Relaxed structures from a DFT study of interstitial Li in ZrO2 (Pca21)

They can include metastable forms and reference structures, such as a clean host or a free molecule. Learned potentials proposed many of the starting structures, and made any amorphous part.

A periodic cell (LiO64Zr32, charge +1), relaxed in r2SCAN:
97
Lattice="10.5722 0 0 5.2861 -10.1442 0 5.2861 0 -10.1948" pbc="T T T"
Zr 10.719 -8.939 -10.192
Li 13.818 -8.62 -10.084
O 19.955 -9.961 -8.913
O 14.675 -9.906 -8.941
O 11.985 -5.228 -8.919
O 17.279 -5.247 -8.928
O 9.351 -4.867 -8.924
O 14.628 -4.879 -8.934
O 12.047 -0.179 -8.926
O 6.767 -0.125 -8.925
O 13.885 -7.309 -8.47
O 16.616 -7.944 -8.39
O 8.645 -7.254 -8.385
O 6.016 -2.855 -8.402
O 11.284 -2.856 -8.378
O 8.641 -2.179 -8.381
O 13.94 -2.189 -8.368
O 11.267 -7.947 -8.348
Zr 15.681 -6.273 -7.688
Zr 7.764 -3.892 -7.654
Zr 10.405 -1.16 -7.665
Zr 13.035 -8.941 -7.55
Zr 18.373 -8.949 -7.632
Zr 10.404 -6.25 -7.65
Zr 13.044 -3.863 -7.64
Zr 5.139 -1.181 -7.648
O 9.147 -9.963 -6.359
O 14.425 -9.979 -6.363
O 6.487 -5.274 -6.392
O 11.785 -5.258 -6.37
O 9.134 -4.887 -6.373
O 14.43 -4.892 -6.389
O 6.49 -0.184 -6.359
O 11.786 -0.184 -6.384
O 15.108 -7.296 -5.903
O 7.216 -7.96 -5.815
O 12.485 -7.95 -5.776
O 9.852 -7.263 -5.824
O 7.211 -2.892 -5.833
O 12.503 -2.892 -5.814
O 4.572 -2.197 -5.836
O 9.86 -2.198 -5.84
Zr 10.712 -8.958 -5.08
Zr 16.012 -8.961 -5.124
Zr 8.084 -6.252 -5.106
Zr 13.376 -6.233 -5.105
Zr 5.441 -3.898 -5.122
Zr 10.716 -3.892 -5.103
Zr 8.089 -1.206 -5.1
Zr 13.374 -1.195 -5.109
O 9.336 -9.958 -3.814
O 14.643 -9.958 -3.83
O 6.702 -5.253 -3.833
O 11.983 -5.275 -3.823
O 9.348 -4.893 -3.824
O 14.634 -4.886 -3.837
O 6.706 -0.192 -3.833
O 11.985 -0.197 -3.839
O 5.989 -7.949 -3.308
O 8.639 -7.264 -3.276
O 13.94 -7.261 -3.298
O 5.995 -2.868 -3.288
O 11.279 -2.885 -3.276
O 3.355 -2.19 -3.274
O 8.647 -2.181 -3.276
O 11.274 -7.979 -3.237
Zr 7.743 -8.965 -2.604
Zr 13.087 -8.975 -2.598
Zr 5.125 -6.253 -2.561
Zr 7.76 -3.871 -2.582
Zr 13.044 -3.897 -2.577
Zr 5.119 -1.18 -2.562
Zr 10.428 -1.174 -2.556
Zr 10.402 -6.275 -2.547
O 14.451 -9.943 -1.275
O 11.792 -5.278 -1.273
O 6.501 -5.224 -1.289
O 3.867 -4.86 -1.285
O 9.168 -4.86 -1.295
O 1.226 -0.162 -1.273
O 6.563 -0.22 -1.297
O 9.131 -9.908 -1.246
O 7.183 -7.878 -0.767
O 12.563 -7.941 -0.757
O 9.821 -7.305 -0.668
O 4.587 -7.234 -0.73
O 1.942 -2.898 -0.745
O 7.239 -2.893 -0.721
O 4.591 -2.157 -0.728
O 9.89 -2.18 -0.728
Zr 10.931 -8.976 -0.025
Zr 13.398 -6.22 -0.009
Zr 8.061 -6.113 -0.034
Zr 5.443 -3.86 -0.007
Zr 10.749 -3.888 -0.014
Zr 2.802 -1.229 0
Zr 8.132 -1.204 -0.012

A periodic cell (LiO64Zr32, charge -1), relaxed in r2SCAN:
97
Lattice="10.5722 0 0 5.2861 -10.1442 0 5.2861 0 -10.1948" pbc="T T T"
Zr 8.041 -1.239 -10.141
Zr 13.453 -1.165 -10.145
O 19.854 -9.79 -8.982
O 6.806 -0.026 -8.959
O 14.688 -9.96 -8.893
O 12.016 -5.26 -8.926
O 17.263 -5.267 -8.939
O 9.354 -4.867 -8.933
O 14.666 -4.838 -8.947
O 11.997 -0.228 -8.906
O 6.256 -2.729 -8.75
O 11.291 -7.907 -8.362
O 16.568 -7.95 -8.371
O 13.95 -7.224 -8.398
O 11.34 -2.895 -8.358
O 8.71 -2.208 -8.361
O 8.629 -7.218 -8.304
O 14.053 -2.191 -8.301
Zr 18.289 -8.968 -7.657
Zr 13.14 -8.922 -7.663
Zr 10.416 -6.2 -7.66
Zr 15.718 -6.198 -7.662
Zr 7.723 -3.914 -7.671
Zr 10.432 -1.205 -7.652
Li 10.412 -9.311 -7.628
Zr 13.097 -3.894 -7.649
Zr 5.291 -1.742 -7.265
O 9.174 -9.983 -6.376
O 14.453 -9.946 -6.374
O 6.617 -5.373 -6.36
O 11.804 -5.252 -6.381
O 9.176 -4.853 -6.371
O 11.783 -0.179 -6.361
O 6.474 -0.109 -6.403
O 14.408 -4.958 -6.347
O 7.125 -2.718 -5.996
O 7.253 -7.998 -5.775
O 12.532 -7.972 -5.793
O 9.907 -7.281 -5.835
O 15.168 -7.272 -5.836
O 12.53 -2.869 -5.823
O 9.859 -2.179 -5.815
O 4.545 -2.144 -5.416
Zr 5.462 -3.954 -5.156
Zr 16.031 -8.938 -5.092
Zr 8.134 -6.271 -5.11
Zr 13.372 -6.289 -5.082
Zr 10.747 -3.881 -5.122
Zr 8.094 -1.13 -5.131
Zr 13.351 -1.145 -5.064
Zr 10.737 -8.968 -5.017
O 9.334 -9.931 -3.773
O 14.631 -9.949 -3.831
O 6.737 -5.265 -3.826
O 11.982 -5.282 -3.841
O 9.363 -4.888 -3.837
O 14.636 -4.9 -3.823
O 6.701 -0.208 -3.815
O 11.975 -0.177 -3.806
O 5.998 -7.954 -3.252
O 8.666 -7.279 -3.276
O 11.273 -2.901 -3.305
O 8.632 -2.201 -3.346
O 11.308 -7.961 -3.241
O 13.937 -7.276 -3.249
O 6.008 -2.91 -3.23
O 3.291 -2.137 -3.171
Zr 10.409 -6.25 -2.565
Zr 7.767 -3.865 -2.552
Zr 13.082 -3.907 -2.594
Zr 10.407 -1.202 -2.587
Zr 7.777 -8.971 -2.528
Zr 13.061 -8.983 -2.534
Zr 5.138 -6.242 -2.548
Zr 5.103 -1.228 -2.536
O 14.453 -9.986 -1.3
O 11.825 -5.295 -1.298
O 6.518 -5.246 -1.27
O 3.877 -4.891 -1.275
O 9.162 -4.902 -1.302
O 1.206 -0.212 -1.286
O 6.512 -0.196 -1.267
O 9.123 -9.973 -1.224
O 7.225 -7.924 -0.751
O 1.966 -2.897 -0.85
O 9.844 -2.219 -0.806
O 12.535 -7.979 -0.698
O 4.593 -7.255 -0.715
O 9.88 -7.272 -0.734
O 7.257 -2.873 -0.686
O 4.596 -2.184 -0.691
Zr 5.472 -8.985 -0.054
Zr 10.785 -3.885 -0.094
Zr 10.732 -8.982 -0.01
Zr 13.402 -6.275 -0.001
Zr 8.109 -6.24 -0.023
Zr 5.473 -3.872 -0.004

A periodic cell (LiO64Zr32, atomic moments summing to 0.8 μB), relaxed in r2SCAN:
97
Lattice="10.5722 0 0 5.2861 -10.1442 0 5.2861 0 -10.1948" pbc="T T T"
Zr 16.237 -8.984 -10.19
Zr 10.717 -8.933 -10.19
Li 13.843 -8.619 -10.095
O 19.944 -9.959 -8.915
O 14.649 -9.901 -8.937
O 17.27 -5.266 -8.919
O 11.984 -5.23 -8.915
O 9.348 -4.869 -8.93
O 14.62 -4.877 -8.937
O 6.744 -0.154 -8.911
O 12.024 -0.221 -8.88
O 13.887 -7.305 -8.466
O 16.622 -7.952 -8.387
O 11.27 -7.947 -8.36
O 8.652 -7.263 -8.407
O 6.015 -2.866 -8.4
O 11.277 -2.866 -8.376
O 8.641 -2.192 -8.391
O 13.942 -2.193 -8.368
Zr 15.676 -6.272 -7.688
Zr 10.403 -6.249 -7.658
Zr 7.762 -3.894 -7.654
Zr 5.137 -1.178 -7.652
Zr 10.4 -1.159 -7.666
Zr 13.036 -8.955 -7.562
Zr 18.367 -8.946 -7.63
Zr 13.043 -3.861 -7.639
O 9.152 -9.963 -6.36
O 14.429 -9.979 -6.358
O 6.492 -5.278 -6.379
O 11.787 -5.272 -6.366
O 9.138 -4.891 -6.375
O 14.438 -4.888 -6.391
O 11.784 -0.187 -6.361
O 6.499 -0.201 -6.347
O 15.112 -7.3 -5.905
O 7.22 -7.961 -5.807
O 12.482 -7.95 -5.795
O 9.843 -7.272 -5.842
O 7.213 -2.891 -5.834
O 12.502 -2.896 -5.816
O 4.571 -2.201 -5.846
O 9.855 -2.205 -5.841
Zr 10.719 -8.957 -5.091
Zr 16.014 -8.961 -5.115
Zr 8.087 -6.249 -5.102
Zr 13.377 -6.234 -5.112
Zr 5.443 -3.894 -5.122
Zr 10.721 -3.896 -5.101
Zr 8.09 -1.203 -5.095
Zr 13.377 -1.194 -5.112
O 9.337 -9.955 -3.816
O 14.646 -9.959 -3.824
O 11.987 -5.277 -3.818
O 6.704 -5.248 -3.826
O 9.351 -4.897 -3.823
O 14.635 -4.884 -3.842
O 6.708 -0.181 -3.824
O 11.986 -0.205 -3.823
O 11.278 -7.969 -3.263
O 5.994 -7.944 -3.308
O 8.642 -7.262 -3.276
O 13.947 -7.264 -3.319
O 5.995 -2.857 -3.293
O 11.278 -2.883 -3.285
O 3.359 -2.193 -3.29
O 8.647 -2.18 -3.273
Zr 7.745 -8.965 -2.603
Zr 13.082 -8.959 -2.592
Zr 5.124 -6.246 -2.563
Zr 7.757 -3.866 -2.573
Zr 13.042 -3.889 -2.58
Zr 5.118 -1.168 -2.553
Zr 10.407 -6.28 -2.532
Zr 10.426 -1.173 -2.546
O 14.455 -9.929 -1.274
O 11.79 -5.257 -1.272
O 6.505 -5.234 -1.283
O 3.869 -4.854 -1.29
O 9.168 -4.853 -1.296
O 1.222 -0.156 -1.26
O 6.572 -0.239 -1.282
O 9.128 -9.914 -1.247
O 7.19 -7.883 -0.769
O 12.554 -7.909 -0.796
O 1.934 -2.881 -0.76
O 9.831 -7.29 -0.672
O 4.589 -7.234 -0.747
O 7.234 -2.89 -0.724
O 4.585 -2.162 -0.737
O 9.885 -2.176 -0.723
Zr 13.393 -6.214 -0.017
Zr 8.066 -6.114 -0.033
Zr 5.448 -3.857 -0.004
Zr 10.749 -3.883 -0.006
Zr 2.798 -1.22 -0.003
Zr 8.125 -1.185 -0.005

A periodic cell (LiO64Zr32, charge -1), relaxed in r2SCAN:
97
Lattice="10.5722 0 0 5.2861 -10.1442 0 5.2861 0 -10.1948" pbc="T T T"
Zr 10.734 -9.017 -10.182
Zr 16.015 -8.984 -10.173
Zr 13.372 -6.282 -10.189
Zr 18.665 -6.298 -10.179
Zr 10.747 -3.895 -10.161
Zr 8.091 -1.208 -10.194
Zr 13.382 -1.215 -10.176
O 14.649 -9.982 -8.904
O 19.953 -9.998 -8.889
O 12.012 -5.278 -8.879
O 17.275 -5.287 -8.929
O 9.352 -4.914 -8.894
O 14.655 -4.904 -8.922
O 6.734 -0.205 -8.89
O 12.01 -0.209 -8.891
O 16.569 -7.97 -8.36
O 11.283 -7.949 -8.364
O 13.938 -7.266 -8.357
O 6.002 -2.893 -8.443
O 8.683 -2.223 -8.404
O 13.955 -2.215 -8.365
O 8.64 -7.28 -8.349
O 11.306 -2.908 -8.33
Zr 13.049 -8.943 -7.653
Zr 7.755 -3.892 -7.716
Zr 18.336 -8.973 -7.618
Zr 10.406 -6.261 -7.621
Zr 15.719 -6.255 -7.628
Zr 13.111 -3.926 -7.65
Zr 5.157 -1.239 -7.588
Zr 10.425 -1.21 -7.619
O 14.461 -9.926 -6.38
O 6.547 -5.266 -6.38
O 11.849 -5.299 -6.359
O 14.469 -4.915 -6.372
O 6.488 -0.109 -6.359
O 9.156 -9.953 -6.347
O 9.171 -4.77 -6.332
O 11.816 -0.218 -6.347
O 7.21 -2.709 -6
O 7.212 -7.958 -5.818
O 12.512 -7.954 -5.803
O 15.173 -7.271 -5.797
O 9.861 -7.221 -5.806
O 12.557 -2.897 -5.83
O 4.607 -2.2 -5.789
O 9.88 -2.19 -5.781
Zr 16.064 -8.962 -5.077
Zr 10.709 -8.922 -5.079
Zr 13.424 -6.264 -5.096
Zr 10.896 -3.918 -5.096
Zr 13.419 -1.194 -5.082
Zr 8.075 -1.041 -5.122
Zr 8.062 -6.201 -5.05
Zr 5.595 -3.917 -4.994
Li 8.466 -3.54 -4.994
O 9.347 -9.967 -3.807
O 14.614 -9.962 -3.818
O 12.011 -5.296 -3.807
O 9.376 -4.879 -3.829
O 14.606 -4.895 -3.795
O 6.691 -0.197 -3.8
O 11.99 -0.238 -3.807
O 6.595 -5.524 -3.666
O 8.62 -2.26 -3.404
O 8.645 -7.305 -3.251
O 13.91 -7.301 -3.262
O 11.321 -2.915 -3.265
O 5.958 -8.064 -3.21
O 11.276 -7.972 -3.249
O 5.964 -2.919 -3.202
O 3.347 -2.196 -3.248
Zr 7.695 -3.966 -2.555
Zr 10.376 -1.233 -2.585
Zr 7.75 -8.986 -2.533
Zr 13.042 -8.98 -2.522
Zr 5.082 -6.302 -2.512
Zr 10.396 -6.271 -2.546
Zr 13.091 -3.918 -2.534
Zr 5.117 -1.2 -2.533
O 9.142 -9.985 -1.256
O 14.425 -10.002 -1.265
O 11.796 -5.296 -1.275
O 9.143 -4.939 -1.271
O 1.2 -0.249 -1.258
O 6.483 -5.299 -1.189
O 3.862 -4.923 -1.233
O 6.496 -0.215 -1.242
O 9.834 -2.25 -0.792
O 7.225 -8.004 -0.686
O 12.504 -7.985 -0.705
O 4.559 -7.323 -0.681
O 9.864 -7.297 -0.715
O 1.943 -2.925 -0.705
O 7.205 -2.895 -0.687
O 4.569 -2.222 -0.721
Zr 10.725 -3.922 -0.042

A periodic cell (LiO128Zr64, charge +1), relaxed in r2SCAN:
193
Lattice="0 10.1442 10.1948 0 10.1442 -10.1948 -10.5722 10.1442 0" pbc="T T T"
O -1.204 10.329 -8.91
O -3.86 15.042 -8.915
O -6.498 15.42 -8.914
O -1.94 13.033 -8.373
O -7.211 18.117 -8.37
Zr -0.161 8.963 -7.645
Zr -2.802 11.335 -7.645
Zr -5.445 14.04 -7.647
Zr -8.084 16.401 -7.646
O -1.431 10.333 -6.36
O -4.068 15.036 -6.365
O -6.712 15.406 -6.364
O -9.37 20.108 -6.352
O -0.709 7.952 -5.831
O -3.352 12.334 -5.812
O -5.99 13.03 -5.817
O -0.716 13.032 -5.821
O -8.638 17.41 -5.826
O -3.347 17.409 -5.814
O -5.992 18.094 -5.831
O -8.654 22.489 -5.787
Zr -2.485 8.95 -5.107
Zr -5.122 11.332 -5.1
Zr -7.761 14.035 -5.098
Zr -2.484 14.041 -5.099
Zr -10.412 16.4 -5.104
Zr -5.125 16.401 -5.097
Zr -7.763 19.095 -5.088
Zr -10.428 21.484 -5.085
O -1.211 5.262 -3.818
O -3.861 9.955 -3.83
O -6.507 10.337 -3.811
O -1.217 10.326 -3.822
O -9.144 15.032 -3.817
O -3.865 15.019 -3.81
O -6.498 15.397 -3.814
O -1.221 15.405 -3.815
O -9.143 20.107 -3.814
O -3.855 20.106 -3.815
O -6.495 20.479 -3.814
O -9.147 25.173 -3.818
O -1.923 7.959 -3.273
O -7.212 13.028 -3.266
O -1.921 13.021 -3.283
O -9.851 17.418 -3.284
O -4.573 17.409 -3.269
O -7.208 18.103 -3.276
O -1.931 18.101 -3.265
O -9.867 22.475 -3.255
O -7.21 23.176 -3.284
O -4.571 12.32 -3.249
Zr -0.164 3.891 -2.552
Zr -2.799 6.264 -2.557
Zr -5.45 8.957 -2.556
Zr -0.143 8.971 -2.555
Zr -8.107 11.325 -2.597
Zr -2.771 11.314 -2.589
Zr -8.091 16.417 -2.569
Zr -2.807 16.398 -2.558
Zr -8.08 21.478 -2.553
Zr -5.443 14.016 -2.542
Zr -0.156 14.036 -2.548
Zr -5.436 19.115 -2.545
O -1.421 5.271 -1.271
O -4.016 9.933 -1.286
O -1.402 10.345 -1.272
O -4.065 15.017 -1.26
O -9.357 15.06 -1.274
O -6.69 15.422 -1.282
O -1.418 15.418 -1.268
O -9.339 20.104 -1.267
O -4.06 20.108 -1.268
O -6.702 20.484 -1.268
O -9.347 25.179 -1.272
O -6.73 10.38 -1.233
O -8.67 12.405 -0.752
O -3.3 12.351 -0.753
O -0.712 2.895 -0.724
O -3.337 7.26 -0.72
O -5.983 7.975 -0.72
O -0.688 7.965 -0.73
O -6.029 12.973 -0.667
O -0.691 13.048 -0.713
O -8.623 17.404 -0.72
O -3.341 17.406 -0.724
O -5.983 18.108 -0.719
O -0.698 18.111 -0.715
O -8.625 22.486 -0.724
O -3.352 22.49 -0.729
O -5.99 23.181 -0.725
O -8.632 27.549 -0.736
Zr -2.482 3.898 -0.004
Zr -5.111 6.26 0
Zr -7.767 8.913 0.009
Zr -2.439 8.946 -0.007
Zr -10.431 11.345 0.01
Zr -4.925 11.317 -0.01
Zr -2.455 14.066 0.006
Zr -7.791 14.169 -0.024
Zr -10.419 16.416 0.005
Zr -5.103 16.418 -0.004
Zr -7.758 19.11 -0.002
Zr -2.474 19.11 0.003
Zr -10.397 21.482 -0.002
Zr -5.117 21.481 -0.001
Zr -7.761 24.189 -0.003
Zr -10.405 26.55 -0.007
Li -7.319 11.663 0.114
O -1.218 5.266 1.281
O -9.095 10.016 1.279
O -3.811 9.968 1.282
O -1.193 10.336 1.286
O -6.466 10.384 1.266
O -3.856 15.038 1.28
O -9.149 15.054 1.286
O -6.511 15.405 1.271
O -1.207 15.415 1.28
O -9.13 20.112 1.28
O -3.85 20.11 1.28
O -6.494 20.484 1.282
O -9.142 25.188 1.28
O -7.249 12.973 1.732
O -4.567 7.288 1.819
O -1.914 7.953 1.82
O -9.881 12.341 1.848
O -4.521 12.351 1.811
O -1.915 13.035 1.82
O -9.856 17.42 1.826
O -4.573 17.411 1.824
O -7.216 18.106 1.831
O -1.93 18.099 1.83
O -9.848 22.485 1.829
O -4.575 22.485 1.829
O -7.215 23.183 1.825
O -9.838 27.582 1.804
Zr -2.805 6.266 2.55
Zr -5.443 8.978 2.545
Zr -5.454 14.021 2.523
Zr -0.151 14.035 2.547
Zr -5.442 19.113 2.543
Zr -8.079 21.48 2.55
Zr -0.169 3.894 2.552
Zr -0.146 8.969 2.552
Zr -8.106 11.344 2.646
Zr -2.764 11.344 2.574
Zr -8.092 16.425 2.565
Zr -2.802 16.401 2.55
O -1.429 5.266 3.83
O -4.066 9.968 3.826
O -6.714 10.316 3.841
O -1.416 10.328 3.84
O -9.355 15.033 3.833
O -4.08 15.014 3.817
O -6.708 15.396 3.818
O -1.424 15.404 3.828
O -9.343 20.105 3.828
O -4.068 20.103 3.827
O -6.702 20.479 3.833
O -9.35 25.181 3.827
O -6.027 12.99 4.308
O -0.703 7.956 4.377
O -3.348 12.336 4.386
O -0.712 13.022 4.364
O -8.635 17.406 4.386
O -3.352 17.397 4.373
O -5.996 18.095 4.371
O -8.631 22.479 4.383
Zr -2.475 8.955 5.105
Zr -5.12 11.329 5.099
Zr -2.48 14.041 5.094
Zr -7.762 14.052 5.1
Zr -10.42 16.403 5.101
Zr -5.118 16.396 5.085
Zr -7.76 19.108 5.09
Zr -10.41 21.473 5.088
O -1.213 10.336 6.385
O -3.858 15.04 6.373
O -6.502 15.406 6.367
O -9.152 20.094 6.37
O -4.571 12.345 6.912
O -1.928 13.035 6.921
O -9.863 17.407 6.929
O -4.578 17.419 6.921
O -7.219 18.108 6.932
O -9.862 22.483 6.909
Zr -2.798 11.336 7.646
Zr -5.44 14.038 7.647
Zr -8.092 16.398 7.636
Zr -0.158 8.965 7.652
O -1.425 10.342 8.934
O -4.063 15.037 8.924
O -6.704 15.417 8.921
O -9.355 20.13 8.93

A periodic cell (LiO128Zr64, charge -1), relaxed in r2SCAN:
193
Lattice="0 10.1442 10.1948 0 10.1442 -10.1948 -10.5722 10.1442 0" pbc="T T T"
O -1.209 10.337 -8.924
O -3.849 15.038 -8.894
O -6.498 15.406 -8.917
O -9.141 20.105 -8.92
O -1.926 13.051 -8.364
O -7.204 18.105 -8.377
Zr -2.808 11.361 -7.676
Zr -5.431 14.05 -7.658
Zr -8.057 16.396 -7.686
Zr -0.149 8.954 -7.647
O -1.395 10.386 -6.398
O -4.059 15.039 -6.363
O -6.687 15.424 -6.373
O -9.334 20.107 -6.375
O -8.589 17.422 -5.857
O -0.691 7.972 -5.799
O -3.337 12.355 -5.816
O -5.979 13.046 -5.826
O -0.693 13.053 -5.812
O -3.338 17.411 -5.816
O -5.976 18.12 -5.819
O -8.636 22.489 -5.836
Zr -2.491 9.124 -5.136
Zr -5.14 11.353 -5.093
Zr -7.738 14.03 -5.112
Zr -2.474 14.047 -5.105
Zr -10.244 16.396 -5.118
Zr -5.114 16.415 -5.103
Zr -7.745 19.137 -5.107
Zr -10.384 21.497 -5.114
O -1.183 5.284 -3.841
O -3.873 9.97 -3.813
O -6.507 10.343 -3.815
O -1.23 10.368 -3.831
O -9.106 15.036 -3.824
O -3.852 15.038 -3.825
O -6.486 15.407 -3.823
O -1.216 15.417 -3.823
O -9.159 20.097 -3.832
O -3.852 20.077 -3.818
O -6.52 20.464 -3.826
O -9.17 25.166 -3.827
O -1.95 7.909 -3.413
O -4.573 12.346 -3.273
O -7.206 13.023 -3.288
O -1.942 13.045 -3.264
O -9.821 17.412 -3.285
O -4.572 17.404 -3.266
O -7.206 18.095 -3.293
O -1.924 18.103 -3.286
O -9.872 22.472 -3.272
O -7.244 23.147 -3.288
Zr -0.166 3.896 -2.553
Zr -2.879 6.186 -2.571
Zr -0.202 8.936 -2.593
Zr -8.092 11.329 -2.563
Zr -5.44 14.04 -2.559
Zr -0.16 14.039 -2.563
Zr -2.793 16.409 -2.561
Zr -5.442 19.112 -2.562
Zr -8.104 21.453 -2.552
Zr -5.458 8.969 -2.537
Zr -2.809 11.348 -2.54
Zr -8.062 16.412 -2.54
O -1.415 5.242 -1.277
O -4.076 9.968 -1.262
O -6.715 10.339 -1.27
O -1.436 10.317 -1.287
O -9.346 15.032 -1.279
O -4.057 15.026 -1.288
O -6.704 15.395 -1.278
O -1.417 15.405 -1.275
O -9.372 20.082 -1.286
O -4.066 20.082 -1.261
O -6.715 20.468 -1.268
O -9.358 25.174 -1.277
O -0.725 7.936 -0.778
O -6.005 18.087 -0.753
O -0.697 18.098 -0.752
O -0.7 2.883 -0.719
O -3.372 7.282 -0.71
O -6.004 7.965 -0.713
O -8.631 12.335 -0.729
O -3.351 12.338 -0.722
O -5.99 13.028 -0.735
O -0.711 13.015 -0.737
O -8.629 17.403 -0.719
O -3.337 17.402 -0.735
O -8.644 22.469 -0.727
O -3.341 22.465 -0.696
O -6.014 23.151 -0.675
O -8.634 27.549 -0.716
Zr -2.481 3.899 -0.009
Zr -5.113 6.273 0.003
Zr -7.767 8.963 -0.008
Zr -2.488 8.959 -0.003
Zr -10.408 11.329 -0.009
Zr -5.127 11.337 0.005
Zr -7.763 14.029 -0.005
Zr -2.471 14.034 -0.016
Zr -10.413 16.4 -0.02
Zr -5.121 16.398 -0.036
Zr -7.76 19.103 0.004
Zr -2.468 19.112 -0.017
Zr -10.412 21.46 -0.016
Zr -5.12 21.454 0.004
Zr -7.776 24.165 0.006
Zr -10.404 26.553 -0.011
O -1.209 5.272 1.274
O -3.857 9.969 1.287
O -6.502 10.337 1.277
O -1.208 10.336 1.271
O -9.142 15.032 1.272
O -3.865 15.027 1.25
O -6.496 15.411 1.261
O -1.216 15.4 1.271
O -9.136 20.115 1.269
O -3.838 20.099 1.287
O -6.483 20.464 1.295
O -9.146 25.181 1.268
O -4.573 7.268 1.842
O -1.927 7.962 1.818
O -9.861 12.341 1.821
O -4.583 12.347 1.823
O -7.215 13.028 1.811
O -1.934 13.036 1.817
O -9.86 17.422 1.803
O -4.571 17.415 1.753
O -7.211 18.101 1.83
O -1.887 18.089 1.768
O -9.862 22.495 1.82
O -4.574 22.492 1.819
O -9.843 27.552 1.826
O -7.223 23.184 1.85
Zr -0.151 3.901 2.54
Zr -2.795 6.267 2.548
Zr -5.436 8.977 2.547
Zr -0.152 8.97 2.539
Zr -8.085 11.336 2.537
Zr -8.075 16.398 2.543
Zr -2.813 16.418 2.467
Zr -8.083 21.471 2.546
Zr -2.817 11.355 2.565
Zr -0.172 14.032 2.553
Zr -5.445 14.059 2.555
Zr -5.426 19.068 2.593
O -1.417 5.273 3.821
O -4.058 9.962 3.834
O -6.699 10.349 3.82
O -1.418 10.352 3.821
O -9.355 15.045 3.82
O -4.031 15.047 3.8
O -6.718 15.379 3.798
O -1.402 15.533 3.846
O -9.357 20.116 3.819
O -4.08 20.193 3.816
O -6.715 20.485 3.836
O -9.298 25.156 3.806
O -3.362 17.606 4.186
O -0.703 7.965 4.361
O -3.371 12.353 4.376
O -5.995 13.036 4.379
O -0.712 13.071 4.367
O -8.638 17.412 4.363
O -5.981 18.105 4.397
O -8.631 22.483 4.376
Zr -2.473 8.977 5.086
Zr -5.105 11.355 5.113
Zr -7.758 14.062 5.084
Zr -2.508 14.11 5.133
Zr -10.409 16.41 5.087
Zr -7.751 19.095 5.095
Zr -10.415 21.497 5.085
Zr -4.983 16.39 5.188
Li -2.105 16.771 5.186
O -1.213 10.34 6.363
O -6.568 15.415 6.376
O -9.15 20.114 6.364
O -3.996 14.77 6.504
O -1.925 13.021 6.945
O -9.859 17.411 6.909
O -7.243 18.126 6.945
O -9.855 22.492 6.914
O -4.629 12.236 6.995
O -4.618 17.381 6.989
Zr -0.155 8.97 7.625
Zr -2.815 11.339 7.646
Zr -8.088 16.394 7.628
Zr -5.512 14.009 7.668
O -1.418 10.333 8.915
O -6.726 15.4 8.938
O -9.352 20.104 8.916
O -4.086 15.013 8.985

A periodic cell (LiO64Zr32, charge -1), relaxed in r2SCAN:
97
Lattice="10.5722 0 0 5.2861 -10.1442 0 5.2861 0 -10.1948" pbc="T T T"
Zr 15.977 -8.983 -10.167
Zr 15.997 -3.843 -10.183
Zr 13.361 -1.161 -10.12
O 14.603 -9.953 -8.907
O 19.901 -9.927 -8.92
O 11.988 -5.239 -8.941
O 17.264 -5.227 -8.929
O 9.364 -4.865 -8.929
O 14.608 -4.85 -8.945
O 6.684 -0.182 -8.929
O 11.963 -0.195 -8.874
O 11.256 -7.929 -8.45
O 13.899 -7.23 -8.409
O 5.988 -2.856 -8.351
O 11.292 -2.848 -8.385
O 8.622 -2.175 -8.356
O 16.492 -7.991 -8.276
O 8.631 -7.22 -8.336
O 13.932 -2.17 -8.344
Zr 13.034 -8.926 -7.693
Zr 10.392 -6.264 -7.659
Zr 15.71 -6.223 -7.7
Zr 7.765 -3.887 -7.651
Zr 13.035 -3.88 -7.667
Zr 18.301 -8.9 -7.636
Zr 5.115 -1.151 -7.635
Zr 10.406 -1.157 -7.631
O 9.136 -9.937 -6.372
O 14.403 -9.916 -6.389
O 6.504 -5.24 -6.38
O 11.787 -5.228 -6.407
O 9.144 -4.885 -6.375
O 14.451 -4.836 -6.403
O 6.507 -0.149 -6.395
O 11.748 -0.158 -6.326
O 15.165 -7.232 -5.956
O 12.469 -7.911 -5.911
O 9.851 -2.21 -5.862
O 7.221 -7.945 -5.79
O 9.883 -7.26 -5.793
O 7.216 -2.874 -5.82
O 12.504 -2.857 -5.839
O 4.587 -2.151 -5.8
Zr 13.411 -6.245 -5.2
Zr 8.103 -1.149 -5.16
Zr 10.793 -8.963 -5.05
Zr 8.101 -6.259 -5.109
Zr 5.456 -3.855 -5.106
Zr 10.733 -3.89 -5.127
Zr 13.358 -1.149 -5.11
Zr 15.952 -8.888 -5.043
O 14.724 -10.115 -3.869
O 12.008 -5.291 -3.858
O 6.649 -0.316 -3.875
O 9.344 -9.906 -3.816
O 6.693 -5.26 -3.844
O 9.359 -4.873 -3.836
O 14.601 -4.863 -3.847
O 12.034 -0.167 -3.8
O 14.173 -7.416 -3.67
O 6.049 -7.923 -3.264
O 8.679 -7.235 -3.267
O 11.295 -2.904 -3.31
O 3.337 -2.178 -3.273
O 8.636 -2.232 -3.279
O 11.389 -7.933 -3.215
O 5.973 -2.903 -3.218
Zr 7.774 -8.923 -2.56
Zr 5.054 -6.217 -2.575
Zr 10.438 -6.233 -2.558
Zr 7.758 -3.932 -2.572
Zr 13.056 -3.932 -2.57
Zr 5.059 -1.158 -2.563
Zr 10.484 -1.211 -2.568
Li 7.758 -0.833 -2.547
Zr 13.198 -8.402 -2.188
O 14.385 -10.023 -1.314
O 9.125 -9.948 -1.268
O 6.517 -5.281 -1.282
O 11.748 -5.163 -1.262
O 9.144 -4.873 -1.289
O 3.959 -4.757 -1.26
O 1.222 -0.181 -1.281
O 6.511 -0.148 -1.275
O 4.46 -7.417 -0.908
O 7.198 -7.951 -0.72
O 9.869 -7.257 -0.734
O 1.935 -2.854 -0.743
O 7.247 -2.847 -0.75
O 9.874 -2.159 -0.705
O 4.597 -2.128 -0.685
O 12.454 -7.982 -0.336
Zr 13.371 -6.175 -0.067
Zr 5.435 -9 -0.038
Zr 8.087 -6.249 -0.03
Zr 5.474 -3.858 -0.022
Zr 2.799 -1.191 -0.001
